Relaxed structures from a DFT study of Ti on As's site in As2Se3 (C2/m)

They can include metastable forms and reference structures, such as a clean host or a free molecule. Learned potentials proposed many of the starting structures, and made any amorphous part.

A periodic cell (19 As, 30 Se and 1 Ti atoms, charge +1), relaxed in DD-RSH-CAM:
50
Lattice="-0.8078 0 9.4708 6.8407 -9.333 0.0162 6.8407 9.333 0.0162" pbc="T T T"
Se 5.068 -1.8 0.208
Se 5.07 1.803 0.203
Se 5.017 -5.617 0.302
Se 11.837 0 0.338
Se 5.022 5.616 0.296
As 9.557 -3.7 1.316
As 2.809 -1.877 1.308
As 9.55 0.001 1.341
As 2.809 1.878 1.306
As 9.553 3.701 1.318
Se 7.15 -7.47 2.719
Se 7.065 -3.757 2.692
Se 7.041 -0.002 2.704
Se 7.058 3.755 2.69
Se 7.147 7.468 2.718
Se 3.456 -3.719 3.245
Se 10.241 -1.869 3.243
Se 10.237 1.868 3.239
Se 3.461 3.713 3.249
Se 3.485 -0.004 3.256
As 7.988 -1.883 4.049
As 7.983 1.88 4.045
As 8.052 -5.612 4.096
As 1.238 -0.002 4.072
As 8.047 5.609 4.093
As 4.798 -5.617 5.402
As 4.739 -1.904 5.375
As 11.648 0.001 5.429
As 4.74 1.901 5.374
As 4.794 5.617 5.396
Se 9.42 -3.729 6.341
Se 9.43 0.001 6.335
Se 9.423 3.73 6.344
Se 2.558 -1.812 6.398
Se 2.559 1.809 6.396
Se 5.775 -3.736 6.714
Se 5.772 3.735 6.711
Se 5.772 -7.474 6.769
Se 5.605 -0.003 6.801
Se 5.771 7.474 6.764
Ti 3.351 -0.001 8.114
As 3.363 -3.803 8.173
As 10.191 -1.836 8.175
As 10.19 1.836 8.177
As 3.367 3.802 8.17
Se 7.921 -5.618 9.229
Se 7.885 -1.877 9.212
Se 1.147 -0.001 9.19
Se 7.883 1.87 9.211
Se 7.92 5.615 9.225

A periodic cell (19 As, 30 Se and 1 Ti atoms, net moment 1 μB), relaxed in DD-RSH-CAM:
50
Lattice="-0.8078 0 9.4708 6.8407 -9.333 0.0162 6.8407 9.333 0.0162" pbc="T T T"
Se 5.057 -1.835 0.244
Se 5.004 -5.609 0.311
Se 11.824 0 0.347
Se 5.048 1.852 0.262
Se 5.013 5.615 0.308
As 9.553 -3.725 1.327
As 2.769 -1.83 1.289
As 9.542 0.003 1.324
As 2.768 1.841 1.299
As 9.544 3.73 1.323
Se 7.066 -3.764 2.703
Se 7.03 -0.001 2.701
Se 7.056 3.758 2.699
Se 7.131 -7.472 2.765
Se 7.138 7.465 2.755
Se 10.232 -1.856 3.235
Se 3.493 0.001 3.242
Se 10.231 1.859 3.224
Se 3.454 -3.765 3.256
Se 3.474 3.762 3.282
As 7.983 -1.879 4.047
As 7.982 1.877 4.039
As 8.072 -5.603 4.116
As 1.251 -0.004 4.093
As 8.062 5.598 4.115
As 4.775 -1.919 5.33
As 4.781 -5.616 5.4
As 11.64 -0.001 5.437
As 4.753 1.896 5.363
As 4.769 5.607 5.391
Se 9.409 -3.709 6.342
Se 2.588 -1.851 6.319
Se 9.421 0.003 6.34
Se 2.56 1.838 6.347
Se 9.415 3.708 6.343
Se 5.775 -3.744 6.72
Se 5.674 -0.026 6.721
Se 5.768 3.732 6.718
Se 5.767 -7.476 6.769
Se 5.766 7.473 6.76
Ti 3.386 -0.01 8.049
As 3.373 -3.76 8.196
As 10.177 -1.855 8.172
As 10.172 1.85 8.177
As 3.378 3.755 8.215
Se 7.909 -5.628 9.223
Se 7.881 -1.89 9.204
Se 7.874 1.875 9.2
Se 7.908 5.633 9.21
Se 1.08 0.014 9.269

A periodic cell (19 As, 30 Se and 1 Ti atoms, charge -1), relaxed in DD-RSH-CAM:
50
Lattice="-0.8078 0 9.4708 6.8407 -9.333 0.0162 6.8407 9.333 0.0162" pbc="T T T"
Se 5.053 -1.764 0.127
Se 5.067 1.819 0.129
Se 5.029 -5.554 0.297
Se 11.841 -0.033 0.313
Se 4.993 5.633 0.25
As 9.551 -3.684 1.206
As 2.781 -1.873 1.206
As 2.807 1.899 1.387
As 9.63 0.131 1.509
As 9.652 3.582 1.484
Se 7 0.003 2.741
Se 7 3.773 2.731
Se 7.287 -7.454 2.751
Se 7.089 -3.728 2.8
Se 7.216 7.482 2.807
Se 10.411 1.865 3.063
Se 3.627 0.02 3.238
Se 3.558 3.76 3.224
Se 10.281 -1.797 3.285
Se 3.515 -3.763 3.351
As 8.038 -1.852 4.109
As 1.408 0.022 4.121
As 8.091 5.597 4.145
As 8.186 -5.578 4.166
As 7.359 1.898 4.246
As 4.983 1.915 5.131
As 4.71 -1.903 5.331
As 4.761 5.647 5.345
As 4.702 -5.589 5.409
As 11.553 0.018 5.446
Se 9.38 -3.716 6.241
Se 2.517 -1.79 6.315
Se 9.342 0.052 6.4
Se 9.344 3.722 6.405
Se 2.378 1.78 6.525
Se 5.753 3.759 6.648
Se 5.749 -3.741 6.672
Se 5.563 0.044 6.723
Se 5.751 7.504 6.709
Se 5.722 -7.463 6.759
Ti 3.271 0.082 8.021
As 3.302 3.642 8.065
As 3.309 -3.798 8.21
As 10.135 -1.823 8.216
As 10.164 1.849 8.178
Se 7.858 -1.942 9.153
Se 7.887 5.724 9.188
Se 7.891 -5.623 9.277
Se 1.115 -0.007 9.289
Se 7.895 1.913 9.278

A periodic cell (19 As, 30 Se and 1 Ti atoms, charge -2, net moment 1 μB), relaxed in DD-RSH-CAM:
50
Lattice="-0.8078 0 9.4708 6.8407 -9.333 0.0162 6.8407 9.333 0.0162" pbc="T T T"
Se 5.073 -1.811 0.178
Se 5.051 1.861 0.205
Se 5.015 -5.562 0.295
Se 11.834 -0.009 0.31
Se 5.01 5.677 0.308
As 9.575 -3.706 1.232
As 2.766 -1.848 1.199
As 2.795 1.866 1.371
As 9.616 0.131 1.49
As 9.642 3.591 1.475
Se 7.008 0.007 2.744
Se 7.003 3.787 2.749
Se 7.256 -7.458 2.821
Se 7.095 -3.743 2.823
Se 7.203 7.483 2.836
Se 10.41 1.877 3.037
Se 3.638 0.02 3.22
Se 3.516 -3.795 3.336
Se 10.28 -1.775 3.306
Se 3.582 3.778 3.258
As 8.038 -1.86 4.114
As 1.421 0.019 4.127
As 8.218 -5.582 4.199
As 7.389 1.898 4.249
As 8.11 5.599 4.168
As 4.997 1.895 5.108
As 4.781 -1.921 5.274
As 4.74 5.616 5.326
As 4.703 -5.61 5.398
As 11.547 0.008 5.446
Se 2.592 -1.821 6.25
Se 9.377 -3.706 6.251
Se 9.341 0.044 6.395
Se 9.345 3.729 6.393
Se 2.341 1.814 6.515
Se 5.654 0.009 6.65
Se 5.74 3.726 6.641
Se 5.768 -3.767 6.66
Se 5.744 7.491 6.698
Se 5.693 -7.469 6.781
Ti 3.344 0.028 8.01
As 3.269 3.546 8.035
As 3.326 -3.78 8.211
As 10.14 1.833 8.161
As 10.164 -1.87 8.261
Se 7.888 5.759 9.147
Se 7.87 -1.966 9.167
Se 7.887 -5.622 9.29
Se 1.085 0.023 9.33
Se 7.877 1.896 9.272

A periodic cell (19 As, 30 Se and 1 Ti atoms, charge -3), relaxed in DD-RSH-CAM:
50
Lattice="-0.8078 0 9.4708 6.8407 -9.333 0.0162 6.8407 9.333 0.0162" pbc="T T T"
Se 5.057 -1.782 0.047
Se 5.055 1.764 0.045
Se 4.983 -5.596 0.218
Se 11.878 -0.009 0.191
Se 4.985 5.576 0.213
As 2.778 -1.884 1.316
As 2.778 1.863 1.314
As 9.645 -3.548 1.412
As 9.638 3.53 1.413
As 9.745 -0.008 1.639
Se 7.076 -0.012 2.73
Se 7.392 -7.5 2.837
Se 7.039 -3.765 2.788
Se 7.033 3.744 2.782
Se 7.392 7.477 2.832
Se 10.536 -1.837 3.049
Se 10.531 1.819 3.051
Se 3.802 -0.01 3.226
Se 3.617 -3.779 3.265
Se 3.622 3.753 3.269
As 8.245 -5.605 4.186
As 8.242 5.586 4.181
As 7.468 -1.903 4.278
As 1.669 -0.007 4.282
As 7.453 1.883 4.274
As 5.071 -1.933 5.158
As 5.054 1.912 5.151
As 4.649 -5.62 5.317
As 4.649 5.603 5.313
As 11.335 -0.009 5.386
Se 9.296 -3.738 6.276
Se 9.296 3.72 6.281
Se 2.349 -1.761 6.414
Se 2.346 1.738 6.413
Se 9.147 -0.009 6.453
Se 5.647 -7.552 6.6
Se 5.803 -3.836 6.606
Se 5.795 3.813 6.599
Se 5.648 7.535 6.6
Se 5.56 -0.011 6.709
Ti 3.181 -0.013 7.911
As 3.265 -3.686 8.143
As 3.264 3.665 8.142
As 10.073 -1.835 8.172
As 10.072 1.82 8.178
Se 7.858 -1.983 9.234
Se 7.854 1.959 9.233
Se 7.891 -5.741 9.262
Se 7.892 5.719 9.261
Se 1.091 -0.012 9.353

A periodic cell (20 As and 30 Se atoms), relaxed in HSE06:
50
Lattice="-0.8078 0 9.4708 6.8407 -9.333 0.0162 6.8407 9.333 0.0162" pbc="T T T"
Se 4.978 -5.597 0.303
Se 5.006 -1.864 0.278
Se 11.812 -0.015 0.327
Se 5.012 1.863 0.265
Se 4.995 5.589 0.285
As 9.547 -3.751 1.315
As 2.71 -1.879 1.292
As 9.541 -0.021 1.326
As 2.724 1.856 1.311
As 9.547 3.719 1.322
Se 7.122 -7.47 2.731
Se 7.09 -3.749 2.726
Se 7.053 -0.005 2.725
Se 7.062 3.728 2.721
Se 7.099 7.47 2.717
Se 3.425 -3.759 3.187
Se 10.255 -1.848 3.195
Se 3.462 -0.009 3.207
Se 10.26 1.862 3.184
Se 3.465 3.738 3.202
As 8.081 -5.603 4.077
As 8.027 -1.868 4.054
As 1.235 -0.01 4.058
As 8.025 1.86 4.052
As 8.038 5.592 4.054
As 4.822 -5.615 5.421
As 4.805 -1.881 5.413
As 4.788 1.863 5.4
As 4.821 5.603 5.427
As 11.67 -0.001 5.45
Se 9.436 -3.726 6.295
Se 2.587 -1.882 6.278
Se 9.438 0.009 6.305
Se 2.57 1.872 6.288
Se 9.433 3.719 6.31
Se 5.763 -0.005 6.739
Se 5.8 -7.471 6.758
Se 5.781 -3.752 6.757
Se 5.767 3.728 6.751
Se 5.786 7.473 6.777
As 3.323 -3.752 8.166
As 10.168 -1.882 8.2
As 3.339 -0.017 8.17
As 10.131 1.854 8.164
As 3.321 3.717 8.152
Se 7.876 -5.621 9.211
Se 7.877 -1.891 9.196
Se 1.039 0.003 9.209
Se 7.873 1.867 9.164
Se 7.881 5.613 9.195

A periodic cell (20 As and 30 Se atoms), relaxed in DD-RSH-CAM:
50
Lattice="-0.8078 0 9.4708 6.8407 -9.333 0.0162 6.8407 9.333 0.0162" pbc="T T T"
Se 5.03 1.865 0.249
Se 4.987 -5.6 0.298
Se 5.017 -1.864 0.27
Se 11.82 -0.009 0.317
Se 5.01 5.59 0.278
As 9.551 -3.74 1.335
As 2.713 -1.869 1.309
As 9.53 -0.007 1.33
As 2.712 1.863 1.31
As 9.537 3.727 1.33
Se 7.155 -7.47 2.744
Se 7.12 -3.747 2.743
Se 7.078 -0.008 2.734
Se 7.085 3.735 2.73
Se 7.122 7.472 2.736
Se 3.454 -3.758 3.198
Se 10.288 -1.849 3.208
Se 3.494 -0.017 3.226
Se 10.275 1.862 3.202
Se 3.495 3.741 3.225
As 8.109 -5.6 4.11
As 8.06 -1.866 4.085
As 1.266 -0.009 4.091
As 8.04 1.863 4.077
As 8.064 5.595 4.083
As 4.799 -5.613 5.411
As 4.778 -1.88 5.392
As 11.647 0.001 5.437
As 4.768 1.866 5.38
As 4.787 5.606 5.403
Se 9.403 -3.723 6.295
Se 2.558 -1.887 6.279
Se 9.413 0.005 6.304
Se 2.551 1.867 6.28
Se 9.408 3.722 6.307
Se 5.74 -0.008 6.736
Se 5.742 3.736 6.747
Se 5.775 -7.47 6.767
Se 5.759 -3.751 6.755
Se 5.76 7.474 6.772
As 3.326 -3.744 8.16
As 10.165 -1.871 8.186
As 3.352 -0.005 8.164
As 10.149 1.865 8.181
As 3.341 3.729 8.163
Se 7.87 -5.622 9.237
Se 7.867 -1.89 9.216
Se 1.032 0.009 9.229
Se 7.863 1.866 9.188
Se 7.872 5.613 9.214
